Relaxed structures from a DFT study of Be on Ga's site in Ga2O3 (C2/m)

They can include metastable forms and reference structures, such as a clean host or a free molecule. Learned potentials proposed many of the starting structures, and made any amorphous part.

A periodic cell (BeGa31O48, charge -1), relaxed in r2SCAN:
80
Lattice="7.5168 1.5199 -5.6385 -6.1282 7.5993 -0.0024 4.7396 7.5993 5.6432" pbc="T T T"
O 3.429 6.074 -5.272
Ga 5.386 3.009 -4.589
Ga 5.323 6.064 -4.588
O 1.149 7.755 -4.257
O 7.281 2.88 -4.25
Ga 8.197 4.443 -3.981
Ga 2.058 6.189 -3.993
Be 2.022 9.117 -3.972
O 4.897 1.52 -3.431
O 4.995 4.531 -3.439
O 4.986 7.566 -3.417
O 2.481 9.116 -2.358
O 2.542 3.039 -2.183
O 2.559 6.076 -2.221
O 8.678 7.592 -2.21
O 2.562 12.158 -2.21
Ga 5.432 4.551 -1.658
Ga -0.731 6.09 -1.658
Ga 5.446 7.591 -1.65
Ga -0.713 9.116 -1.674
Ga 5.449 10.636 -1.655
O 0.282 4.576 -1.376
O 6.429 6.068 -1.357
O 0.275 7.597 -1.362
O 6.436 9.114 -1.358
O 0.283 10.631 -1.352
O 6.433 12.16 -1.364
Ga 2.208 7.642 -1.149
Ga 2.217 10.588 -1.142
Ga 2.175 1.5 -0.976
Ga 2.195 4.571 -1.043
Ga 8.339 6.075 -1.034
Ga 8.345 9.123 -1.042
O 4.092 4.569 -0.357
O 4.088 7.613 -0.371
O 10.216 9.12 -0.371
O 4.093 10.628 -0.372
O 4.11 13.688 -0.358
O -2.049 6.078 -0.337
O -2.045 9.117 -0.346
O 2.033 6.084 0.346
O 2.038 9.115 0.32
O 2.034 3.041 0.364
O -4.174 7.598 0.445
O 8.182 7.6 0.363
O 8.182 10.651 0.356
O 2.048 12.164 0.353
Ga 3.919 6.093 1.036
Ga 3.929 9.125 1.033
Ga -2.2 10.64 1.036
Ga 3.928 12.167 1.03
Ga -2.291 7.594 1.079
Ga 3.992 15.228 1.056
O -0.281 4.498 1.37
O 5.842 6.1 1.374
O -0.326 7.581 1.382
O 5.849 9.145 1.374
O -0.289 10.65 1.38
O 5.841 12.205 1.373
Ga 0.683 6.05 1.646
Ga 0.688 9.102 1.63
Ga 6.853 7.621 1.684
Ga 6.851 10.681 1.676
Ga 0.717 12.173 1.67
O 3.576 4.566 2.194
O 3.581 7.611 2.202
O -2.535 9.14 2.218
O 3.569 10.648 2.19
O 3.591 13.697 2.197
O 1.166 9.122 3.416
O 1.175 12.181 3.454
O 1.157 15.2 3.47
Ga 4.053 7.601 3.987
Ga 4.043 10.651 3.964
Ga -2.086 12.151 3.961
O 5.026 9.132 4.255
O -1.1 13.67 4.252
Ga 0.829 10.642 4.598
Ga 0.784 13.705 4.672
O 2.72 10.63 5.283

A periodic cell (BeGa31O48, charge +1), relaxed in r2SCAN:
80
Lattice="7.5168 1.5199 -5.6385 -6.1282 7.5993 -0.0024 4.7396 7.5993 5.6432" pbc="T T T"
O 3.452 6.082 -5.283
Ga 5.406 3.03 -4.595
Ga 5.351 6.073 -4.603
O 7.33 2.941 -4.346
Be 2.143 9.3 -4.339
Ga 8.226 4.492 -3.965
Ga 2.22 6.097 -3.922
O 1.43 7.858 -3.905
O 4.998 4.543 -3.451
O 4.98 1.529 -3.421
O 4.972 7.583 -3.437
O 2.167 8.605 -2.814
O 2.578 3.024 -2.207
O 2.61 5.996 -2.156
O 8.698 7.615 -2.191
O 2.541 12.158 -2.169
Ga 5.403 4.568 -1.665
Ga 5.438 7.605 -1.669
Ga 5.439 10.646 -1.668
Ga -0.714 6.064 -1.627
Ga -0.673 9.107 -1.649
O 0.291 4.545 -1.386
O 6.428 9.128 -1.369
O 0.321 10.648 -1.41
O 6.439 12.156 -1.37
O 6.41 6.081 -1.339
O 0.276 7.57 -1.3
Ga 2.166 7.505 -1.05
Ga 2.209 1.51 -1.041
Ga 2.194 4.504 -1.016
Ga 8.321 6.125 -1.037
Ga 8.334 9.151 -1.049
Ga 2.121 10.819 -0.867
O 4.041 7.656 -0.418
O 4.044 10.646 -0.406
O 4.101 4.558 -0.331
O -2.044 6.082 -0.335
O -2.018 9.123 -0.349
O 10.237 9.087 -0.329
O 4.107 13.727 -0.309
O 2.006 9.148 0.222
O -4.13 7.642 0.343
O 8.201 10.643 0.349
O 2.045 3.037 0.36
O 2.027 6.066 0.373
O 8.116 7.619 0.363
O 2.032 12.251 0.429
Ga 3.922 9.139 1.005
Ga -2.203 10.633 1.049
Ga 3.894 6.07 1.055
Ga -2.247 7.602 1.054
Ga 3.967 12.212 1.073
Ga 3.801 15.246 1.063
O 5.822 9.172 1.34
O -0.271 4.522 1.391
O 5.786 6.112 1.409
O -0.308 7.599 1.401
O -0.276 10.647 1.351
O 5.881 12.224 1.368
Ga 0.704 9.112 1.639
Ga 0.68 6.067 1.677
Ga 6.778 7.639 1.677
Ga 6.864 10.67 1.658
Ga 0.654 12.195 1.711
O 3.58 4.554 2.233
O 3.549 7.622 2.178
O -2.594 9.12 2.214
O 3.562 10.666 2.16
O 3.664 13.742 2.216
O 1.209 9.131 3.411
O 1.178 15.192 3.428
O 1.17 12.187 3.461
Ga 4.04 10.626 3.944
Ga 4.03 7.596 3.961
Ga -2.08 12.157 4.001
O 5.041 9.111 4.195
O -1.126 13.685 4.401
Ga 0.84 10.642 4.6
Ga 0.809 13.707 4.63
O 2.73 10.629 5.277

A periodic cell (BeGa31O48, charge +3), relaxed in r2SCAN:
80
Lattice="7.5168 1.5199 -5.6385 -6.1282 7.5993 -0.0024 4.7396 7.5993 5.6432" pbc="T T T"
O 3.471 6.066 -5.376
Ga 5.389 6.078 -4.696
Ga 5.098 3.012 -4.625
O 7.126 3.129 -4.059
O 1.644 9.568 -3.904
Ga 2.655 5.606 -3.841
Be 3.363 9.444 -3.746
O 4.945 1.496 -3.46
O 4.668 4.615 -3.454
O 4.924 7.592 -3.503
O 2.566 9.174 -2.317
O 2.53 2.968 -2.205
O 8.687 7.573 -2.167
O 2.598 12.149 -2.153
O 2.519 6.058 -2.142
Ga 5.342 4.559 -1.685
Ga -0.607 6.054 -1.713
Ga 5.405 7.577 -1.715
Ga -0.686 9.124 -1.695
Ga 5.37 10.611 -1.684
Ga 5.389 13.656 -1.659
O 0.291 10.669 -1.466
O 6.386 12.117 -1.461
O 6.379 6.046 -1.419
O 0.331 7.616 -1.436
O 6.387 9.106 -1.442
O 0.288 4.5 -1.35
Ga 8.262 9.106 -1.078
Ga 2.185 1.44 -1.048
Ga 2.168 4.483 -1.014
Ga 8.275 6.066 -1.015
Ga 2.172 7.567 -1.01
Ga 2.166 10.699 -0.95
O 4.044 4.51 -0.352
O -1.956 6.019 -0.424
O 4.038 7.622 -0.42
O -1.994 9.102 -0.365
O 4.069 10.634 -0.353
O 10.173 9.078 -0.305
O 4.076 13.7 -0.32
O 8.038 7.568 0.346
O 2.009 9.13 0.303
O 8.054 10.597 0.324
O 2.026 2.959 0.358
O 2.011 6.045 0.359
O -3.966 7.547 0.357
O 2.017 12.168 0.386
Ga -2.036 7.511 0.853
Ga 3.878 9.094 1.042
Ga -2.213 10.595 1.015
Ga 3.991 12.172 1.045
Ga 3.698 15.199 0.995
Ga 3.863 6.029 1.062
O -0.285 4.541 1.424
O 5.746 6.004 1.375
O -0.246 7.587 1.369
O 5.754 9.028 1.356
O -0.334 10.579 1.37
O 5.935 12.147 1.384
Ga 0.843 3.151 1.732
Ga 0.729 6.072 1.705
Ga 6.722 7.515 1.677
Ga 0.727 9.11 1.668
Ga 6.726 10.512 1.675
Ga 0.653 12.116 1.664
O 3.484 4.482 2.205
O 3.517 7.566 2.211
O -2.812 8.935 2.187
O 3.599 10.643 2.195
O 3.687 13.723 2.165
O 1.214 9.101 3.432
O 1.171 12.146 3.421
O 1.148 15.148 3.419
Ga 3.998 7.556 4.002
Ga 4.027 10.582 3.978
O 4.996 9.063 4.368
O -1.144 13.645 4.38
Ga 0.774 10.622 4.526
Ga 0.789 13.666 4.596
O 2.714 10.563 5.339

A periodic cell (BeGa31O48, atomic moments summing to 0.9 μB), relaxed in r2SCAN:
80
Lattice="7.5168 1.5199 -5.6385 -6.1282 7.5993 -0.0024 4.7396 7.5993 5.6432" pbc="T T T"
O 3.435 6.074 -5.272
Ga 5.37 3.012 -4.598
Ga 5.323 6.064 -4.584
O 7.3 2.876 -4.259
O 1.169 7.758 -4.266
Be 2.063 9.115 -4.063
Ga 8.211 4.463 -3.975
Ga 2.072 6.166 -3.991
O 4.931 1.518 -3.43
O 5.008 4.525 -3.438
O 4.97 7.574 -3.409
O 2.457 9.116 -2.392
O 2.544 3.033 -2.185
O 2.556 6.079 -2.219
O 8.684 7.59 -2.202
O 2.558 12.149 -2.203
Ga 5.433 4.548 -1.655
Ga -0.719 9.112 -1.661
Ga 5.46 10.634 -1.653
Ga -0.719 6.086 -1.647
Ga 5.462 7.587 -1.647
O 0.288 4.571 -1.37
O 0.287 7.603 -1.362
O 6.441 9.112 -1.35
O 0.289 10.623 -1.357
O 6.438 12.157 -1.366
O 6.433 6.062 -1.349
Ga 2.202 7.609 -1.105
Ga 2.204 10.619 -1.095
Ga 2.181 1.5 -0.984
Ga 2.197 4.563 -1.041
Ga 8.341 6.076 -1.029
Ga 8.347 9.122 -1.04
O 4.09 4.565 -0.357
O 4.082 7.621 -0.386
O 10.223 9.115 -0.362
O 4.085 10.615 -0.386
O 4.11 13.684 -0.351
O -2.044 6.078 -0.333
O -2.046 9.111 -0.338
O 2.036 9.114 0.308
O 2.036 3.036 0.365
O 2.035 6.079 0.352
O -4.167 7.597 0.435
O 8.182 7.599 0.369
O 8.183 10.645 0.359
O 2.048 12.165 0.365
Ga 3.919 6.084 1.039
Ga 3.93 9.123 1.032
Ga -2.203 10.637 1.043
Ga 3.929 12.168 1.039
Ga -2.274 7.589 1.072
Ga 3.978 15.22 1.051
O -0.283 4.503 1.377
O 5.834 6.098 1.38
O -0.319 7.58 1.381
O 5.843 9.143 1.379
O -0.292 10.643 1.377
O 5.842 12.199 1.367
Ga 0.692 9.102 1.635
Ga 0.689 6.05 1.655
Ga 6.845 7.619 1.68
Ga 6.848 10.674 1.673
Ga 0.706 12.17 1.674
O 3.573 4.562 2.2
O 3.58 7.608 2.2
O -2.555 9.125 2.224
O 3.572 10.644 2.19
O 3.612 13.702 2.205
O 1.176 9.119 3.418
O 1.177 12.18 3.454
O 1.151 15.199 3.467
Ga 4.047 7.596 3.98
Ga 4.042 10.651 3.965
Ga -2.088 12.143 3.965
O 5.018 9.126 4.291
O -1.106 13.666 4.29
Ga 0.832 10.639 4.597
Ga 0.795 13.699 4.665
O 2.723 10.625 5.288

A periodic cell (BeGa31O48, charge +2, atomic moments summing to 0.9 μB), relaxed in r2SCAN:
80
Lattice="7.5168 1.5199 -5.6385 -6.1282 7.5993 -0.0024 4.7396 7.5993 5.6432" pbc="T T T"
O 3.456 6.084 -5.281
Ga 5.37 3.037 -4.613
Ga 5.349 6.073 -4.605
O 7.333 2.944 -4.362
Be 2.173 9.303 -4.37
Ga 8.242 4.512 -3.955
Ga 2.237 6.066 -3.909
O 1.471 7.856 -3.912
O 5.012 1.525 -3.426
O 5 4.536 -3.449
O 4.956 7.59 -3.436
O 2.209 8.602 -2.844
O 2.57 3.02 -2.214
O 8.699 7.619 -2.19
O 2.544 12.154 -2.164
O 2.608 6.007 -2.14
Ga 5.407 4.564 -1.66
Ga 5.431 7.603 -1.662
Ga 5.43 10.652 -1.668
Ga -0.707 6.071 -1.629
Ga -0.662 9.115 -1.64
O 0.293 4.548 -1.38
O 6.415 9.131 -1.372
O 0.337 10.648 -1.422
O 6.435 12.158 -1.367
O 6.409 6.08 -1.349
O 0.295 7.579 -1.315
Ga 8.317 9.154 -1.058
Ga 2.231 1.508 -1.05
Ga 2.199 4.502 -1.011
Ga 8.313 6.131 -1.043
Ga 2.168 7.492 -0.998
Ga 2.127 10.824 -0.84
O 4.038 7.66 -0.412
O -2.01 9.125 -0.355
O 4.042 10.647 -0.401
O 4.099 4.55 -0.33
O -2.041 6.081 -0.34
O 10.228 9.091 -0.324
O 4.1 13.73 -0.309
O 2.006 9.149 0.234
O -4.111 7.649 0.315
O 8.187 10.638 0.349
O 2.046 3.031 0.357
O 2.032 6.059 0.387
O 8.102 7.625 0.355
O 2.033 12.252 0.431
Ga -2.241 7.605 1.045
Ga 3.92 9.141 1.005
Ga 3.77 15.241 1.041
Ga 3.896 6.062 1.07
Ga -2.195 10.632 1.05
Ga 3.972 12.218 1.074
O -0.274 4.523 1.388
O 5.783 6.102 1.402
O -0.306 7.593 1.382
O 5.809 9.166 1.362
O -0.275 10.645 1.351
O 5.878 12.225 1.374
Ga 0.696 9.112 1.645
Ga 0.681 6.066 1.682
Ga 6.764 7.63 1.663
Ga 6.844 10.664 1.65
Ga 0.651 12.189 1.713
O 3.569 4.547 2.234
O 3.549 7.624 2.185
O -2.595 9.115 2.207
O 3.562 10.67 2.166
O 3.666 13.754 2.214
O 1.208 9.13 3.411
O 1.173 15.196 3.412
O 1.173 12.184 3.463
Ga 4.028 10.64 3.946
Ga 4.019 7.588 3.965
Ga -2.082 12.158 4.003
O 5.026 9.114 4.261
O -1.125 13.686 4.4
Ga 0.83 10.64 4.594
Ga 0.811 13.706 4.619
O 2.723 10.625 5.279

A periodic cell (BeGa31O48, charge -1), relaxed in r2SCAN:
80
Lattice="7.5168 1.5199 -5.6385 -6.1282 7.5993 -0.0024 4.7396 7.5993 5.6432" pbc="T T T"
O 3.419 6.057 -5.279
Ga 5.328 3.053 -4.602
Ga 5.306 6.143 -4.61
O 7.244 3.027 -4.265
O 1.118 7.62 -4.281
Ga 8.215 4.565 -3.972
Ga 2.082 6.083 -3.979
Ga 2.174 9.122 -4.002
O 4.966 1.531 -3.453
O 4.968 4.588 -3.451
O 4.982 7.693 -3.457
O 2.553 3.043 -2.21
O 2.571 6.083 -2.208
O 8.654 7.609 -2.233
O 2.561 9.12 -2.198
O 2.572 12.161 -2.202
Ga 5.413 4.567 -1.667
Ga -0.71 6.073 -1.659
Ga 5.408 7.609 -1.679
Ga -0.709 9.127 -1.668
Ga 5.413 10.617 -1.68
O 0.316 4.555 -1.396
O 6.416 6.089 -1.384
O 0.295 7.6 -1.401
O 0.303 10.656 -1.397
O 6.414 12.137 -1.377
O 6.413 9.112 -1.316
Ga 8.334 6.091 -1.057
Ga 8.33 9.118 -1.053
Ga 2.27 1.492 -1.008
Ga 2.208 4.554 -1.041
Ga 2.191 7.598 -1.045
Ga 2.195 10.636 -1.044
O 4.081 4.586 -0.358
O -2.028 5.971 -0.403
O 4.078 7.598 -0.351
O 10.225 9.115 -0.371
O -2.024 9.221 -0.402
O 4.08 10.632 -0.352
O 4.1 13.69 -0.371
O 2.034 3.051 0.37
O 2.005 6.096 0.368
O -3.974 7.595 0.388
O 8.17 7.595 0.353
O 2.004 9.106 0.37
O 8.168 10.634 0.353
O 2.035 12.164 0.354
Ga -2.208 10.57 1.036
Ga 3.923 12.156 1.04
Ga 3.94 15.209 1.041
Ga 3.906 6.063 1.054
Ga 3.905 9.109 1.056
O -0.455 7.597 1.349
O -0.308 4.55 1.365
O 5.829 6.08 1.363
Be -2.223 7.596 1.361
O 5.822 9.117 1.391
O -0.305 10.644 1.357
O 5.832 12.159 1.359
Ga 0.604 6.12 1.632
Ga 0.604 9.074 1.636
Ga 6.828 7.598 1.664
Ga 6.828 10.636 1.662
Ga 0.693 12.155 1.663
O 3.583 4.528 2.204
O 3.582 7.587 2.218
O -2.536 9.019 2.184
O 3.577 10.636 2.21
O 3.595 13.683 2.19
O 1.132 9.1 3.406
O 1.146 12.149 3.433
O 1.197 15.192 3.426
Ga 4.074 7.596 3.99
Ga 4.064 10.627 3.985
Ga -2.064 12.158 3.973
O 5.074 9.111 4.285
O -1.058 13.675 4.272
Ga 0.818 10.628 4.58
Ga 0.876 13.697 4.637
O 2.706 10.603 5.267

A periodic cell (BeGa31O48, charge +1), relaxed in r2SCAN:
80
Lattice="7.5168 1.5199 -5.6385 -6.1282 7.5993 -0.0024 4.7396 7.5993 5.6432" pbc="T T T"
Ga 5.329 6.005 -4.763
Ga 5.358 2.986 -4.616
O 4.072 8.589 -4.388
O 7.353 2.95 -4.304
O 1.163 7.611 -4.264
Ga 8.216 4.564 -3.998
Ga 2.145 6.071 -3.988
Ga 2.171 9.059 -3.799
O 5.006 4.54 -3.507
O 4.644 7.501 -3.504
O 4.967 1.5 -3.431
O 2.667 3.137 -2.282
O 2.567 6.13 -2.191
O 8.608 7.618 -2.249
O 2.507 12.163 -2.218
O 2.599 9.135 -2.059
Ga 5.383 4.57 -1.707
Ga -0.671 6.052 -1.71
Ga 5.368 10.674 -1.675
Ga 5.324 7.651 -1.647
Ga -0.752 9.094 -1.632
O 6.343 6.134 -1.481
O 0.349 4.546 -1.416
O 0.272 7.595 -1.351
O 6.351 9.132 -1.405
O 0.241 10.635 -1.397
O 6.416 12.152 -1.38
Ga 2.28 1.666 -1.209
Ga 8.301 6.107 -1.089
Ga 8.306 9.095 -1.055
Ga 2.216 4.623 -1.05
Ga 2.159 7.611 -0.962
Ga 2.153 10.671 -0.995
O -2.033 5.859 -0.504
O 10.25 9.091 -0.363
O 4.089 13.711 -0.383
O 4.078 4.61 -0.349
O 4.053 7.621 -0.3
O -2.131 9.049 -0.315
O 4.066 10.663 -0.334
O 2.041 3.07 0.319
O 8.15 7.602 0.34
O 8.181 10.598 0.32
O 2.011 12.2 0.314
O 8.165 13.592 0.287
O 1.983 6.118 0.394
O 1.984 9.13 0.413
Ga 3.921 12.183 1.021
Ga 3.953 15.2 1.017
Ga 3.899 6.131 1.093
Be -2.065 8.102 1.117
Ga 3.904 9.145 1.081
Ga -2.241 10.741 1.07
O -0.332 4.553 1.334
O -0.34 10.643 1.291
O 5.829 6.103 1.378
O -0.521 7.63 1.368
O 5.841 9.138 1.418
O 5.836 12.188 1.356
Ga 0.558 6.136 1.626
Ga 6.836 10.672 1.598
Ga 0.659 12.149 1.586
Ga 6.838 7.61 1.674
Ga 0.595 9.1 1.657
O 3.577 4.629 2.248
O -2.544 9.218 2.178
O 3.585 10.67 2.203
O 3.573 13.7 2.168
O 3.607 7.634 2.261
O 1.155 12.041 3.335
O 1.124 9.06 3.403
O 1.154 15.195 3.502
Ga 4.118 7.602 4.019
Ga 4.084 10.632 3.957
Ga -2.038 12.19 4.012
O 5.127 9.13 4.303
O -0.989 13.692 4.342
Ga 0.811 10.563 4.548
Ga 0.935 13.523 4.471
O 2.734 10.533 5.232

A periodic cell (BeGa31O48, atomic moments summing to 0.9 μB), relaxed in r2SCAN:
80
Lattice="7.5168 1.5199 -5.6385 -6.1282 7.5993 -0.0024 4.7396 7.5993 5.6432" pbc="T T T"
O 3.423 6.066 -5.279
Ga 5.326 3.051 -4.603
Ga 5.309 6.121 -4.621
O 7.242 3.031 -4.272
O 1.111 7.618 -4.265
Ga 8.215 4.566 -3.974
Ga 2.083 6.08 -3.984
Ga 2.151 9.124 -4.005
O 4.967 4.585 -3.45
O 5.004 7.702 -3.464
O 4.968 1.525 -3.447
O 2.561 3.043 -2.208
O 2.573 6.089 -2.21
O 8.654 7.615 -2.239
O 2.57 9.119 -2.206
O 2.583 12.158 -2.208
Ga 5.42 4.565 -1.668
Ga -0.705 6.063 -1.663
Ga 5.427 7.607 -1.669
Ga -0.709 9.13 -1.667
Ga 5.422 10.619 -1.67
O 0.321 4.551 -1.388
O 6.425 6.084 -1.389
O 0.309 10.65 -1.395
O 6.42 12.139 -1.383
O 0.291 7.598 -1.344
O 6.427 9.114 -1.341
Ga 8.34 6.089 -1.057
Ga 2.266 1.5 -1.01
Ga 2.215 4.558 -1.042
Ga 2.211 7.598 -1.042
Ga 8.337 9.118 -1.043
Ga 2.201 10.641 -1.042
O 4.086 4.588 -0.359
O -2.024 5.975 -0.398
O 4.089 7.6 -0.355
O 10.228 9.116 -0.369
O -2.022 9.212 -0.391
O 4.084 10.627 -0.356
O 4.101 13.69 -0.371
O 2.04 3.046 0.37
O 2.013 6.098 0.364
O -3.955 7.597 0.416
O 8.173 7.595 0.352
O 2.012 9.103 0.363
O 8.172 10.636 0.351
O 2.042 12.163 0.352
Ga -2.202 10.595 1.026
Ga 3.927 12.157 1.04
Ga 3.938 15.206 1.034
Ga 3.918 6.067 1.055
Ga 3.918 9.112 1.056
Be -2.33 7.607 1.308
O -0.466 7.598 1.301
O -0.31 4.552 1.363
O 5.837 6.082 1.366
O 5.832 9.116 1.382
O -0.302 10.648 1.352
O 5.834 12.158 1.359
Ga 0.623 6.106 1.63
Ga 0.623 9.091 1.631
Ga 6.836 7.6 1.669
Ga 6.832 10.636 1.661
Ga 0.702 12.16 1.66
O 3.588 4.533 2.205
O 3.584 7.59 2.215
O -2.512 9.014 2.174
O 3.58 10.636 2.208
O 3.594 13.685 2.195
O 1.134 9.094 3.399
O 1.156 12.149 3.433
O 1.197 15.193 3.439
Ga 4.071 7.596 3.986
Ga 4.067 10.623 3.982
Ga -2.06 12.161 3.976
O 5.078 9.107 4.29
O -1.055 13.68 4.288
Ga 0.82 10.625 4.58
Ga 0.874 13.689 4.632
O 2.707 10.604 5.263

A periodic cell (BeGa63O96, charge -1), relaxed in r2SCAN:
160
Lattice="0 -12.1589 0 10.8679 0 5.6456 -2.7772 -6.0795 11.2817" pbc="T T T"
O -0.245 -10.787 1.394
O -0.28 -7.634 1.378
O -0.28 -4.532 1.379
O -0.246 -1.38 1.394
Be 0.624 -12.162 1.673
Ga 0.672 -9.223 1.654
Ga 0.692 -6.082 1.661
Ga 0.672 -2.943 1.655
O 3.58 -10.616 2.227
O 3.572 -7.593 2.21
O 3.573 -4.571 2.21
O 3.582 -1.548 2.228
O 1.098 -12.162 3.291
O 1.167 -9.116 3.426
O 1.161 -6.081 3.44
O 1.167 -3.047 3.427
Ga 4.054 -10.643 3.99
Ga 4.041 -7.604 3.983
Ga 4.041 -4.569 3.983
Ga 4.054 -1.531 3.991
O 5.045 -12.165 4.284
O 5.044 -9.117 4.282
O 5.042 -6.086 4.276
O 5.045 -3.055 4.282
Ga 0.823 -13.635 4.496
Ga 0.824 -10.686 4.495
Ga 6.954 -12.164 4.608
Ga 6.955 -9.13 4.612
Ga 0.808 -7.609 4.594
Ga 6.952 -6.085 4.61
Ga 0.807 -4.553 4.594
Ga 6.956 -3.039 4.611
O 2.701 -13.673 5.274
O 8.823 -12.163 5.283
O 2.7 -10.647 5.273
O 8.845 -9.126 5.295
O 2.703 -7.6 5.287
O 8.842 -6.084 5.293
O 2.702 -4.562 5.286
O 8.845 -3.042 5.294
O 0.653 -12.16 5.963
O 6.792 -10.637 6
O 0.646 -9.122 5.989
O 6.784 -7.603 6.01
O 0.637 -6.08 6.008
O 6.784 -4.565 6.01
O 0.646 -3.038 5.988
O 6.793 -1.531 6.001
Ga 2.532 -12.159 6.669
Ga 8.732 -10.671 6.704
Ga 2.519 -9.124 6.678
Ga 8.683 -7.611 6.697
Ga 2.522 -6.079 6.688
Ga 8.683 -4.559 6.696
Ga 2.521 -3.035 6.677
Ga 8.731 -1.499 6.705
O -1.684 -13.68 7.026
O 4.449 -12.158 7.019
O -1.683 -10.634 7.028
O 4.438 -9.125 7.016
O -1.69 -7.597 7.016
O 4.437 -6.078 7.016
O -1.69 -4.557 7.017
O 4.439 -3.032 7.016
Ga -0.674 -15.201 7.311
Ga 5.457 -13.676 7.301
Ga -0.674 -12.157 7.283
Ga 5.457 -10.639 7.301
Ga -0.674 -9.111 7.312
Ga 5.431 -7.601 7.304
Ga -0.693 -6.076 7.331
Ga 5.432 -4.555 7.304
O 2.171 -13.675 7.839
O 2.17 -10.645 7.839
O 8.329 -9.136 7.848
O 2.168 -7.601 7.846
O 2.168 -4.558 7.846
O 8.327 -3.034 7.848
O 8.245 -12.164 7.854
O 8.32 -6.085 7.852
O -0.222 -15.216 9.092
O 5.902 -13.686 9.084
O -0.213 -12.16 9.068
O 5.901 -10.633 9.084
O -0.223 -9.103 9.093
O 5.906 -7.598 9.079
O -0.23 -6.08 9.107
O 5.906 -4.561 9.079
Ga 2.644 -13.683 9.614
Ga 8.79 -12.165 9.602
Ga 2.644 -10.643 9.614
Ga 8.775 -9.124 9.629
Ga 2.612 -7.6 9.63
Ga 8.771 -6.085 9.632
Ga 2.612 -4.565 9.629
Ga 8.773 -3.046 9.628
O 3.63 -15.209 9.908
O 9.759 -13.689 9.93
O 3.642 -12.162 9.908
O 9.759 -10.64 9.931
O 3.629 -9.115 9.907
O 9.766 -7.603 9.919
O 3.625 -6.082 9.903
O 9.765 -4.566 9.919
Ga 5.54 -15.203 10.243
Ga -0.575 -13.687 10.234
Ga 5.554 -12.159 10.238
Ga -0.577 -10.633 10.234
Ga 5.54 -9.115 10.242
Ga 5.535 -6.079 10.241
Ga -0.61 -16.745 10.306
Ga -0.612 -7.574 10.308
O 1.295 -16.721 10.948
O 7.43 -15.206 10.931
O 1.315 -13.679 10.928
O 7.445 -12.161 10.924
O 1.314 -10.643 10.927
O 7.43 -9.114 10.931
O 1.295 -7.599 10.948
O 7.427 -6.081 10.932
O -0.749 -15.195 11.643
O 5.382 -13.679 11.638
O -0.744 -12.161 11.632
O 5.383 -10.64 11.637
O -0.75 -9.129 11.644
O 5.368 -7.595 11.642
O 5.368 -4.566 11.642
O -0.826 -6.083 11.716
Ga 1.137 -15.198 12.333
Ga 7.279 -13.678 12.324
Ga 1.144 -12.16 12.326
Ga 7.28 -10.641 12.323
Ga 1.136 -9.124 12.333
Ga 7.265 -7.597 12.338
Ga 7.265 -4.562 12.338
Ga 1.042 -6.082 12.366
O 3.052 -15.192 12.659
O 3.059 -12.159 12.665
O 3.052 -9.128 12.658
O 3.01 -6.08 12.662
Ga 4.021 -16.73 12.948
Ga 4.021 -7.589 12.947
Ga 4.055 -13.68 12.954
Ga 4.056 -10.638 12.954
O 6.902 -15.193 13.484
O 6.908 -12.16 13.483
O 6.903 -9.126 13.483
O 6.913 -6.08 13.499
O 4.519 -16.721 14.718
O 4.533 -13.684 14.73
O 4.533 -10.644 14.729
O 4.519 -7.605 14.717
Ga 7.385 -15.195 15.254
Ga 7.389 -12.164 15.256
Ga 7.385 -9.133 15.253
Ga 7.396 -6.084 15.282
O 8.372 -16.711 15.535
O 8.385 -13.679 15.544
O 8.384 -10.648 15.544
O 8.371 -7.615 15.535
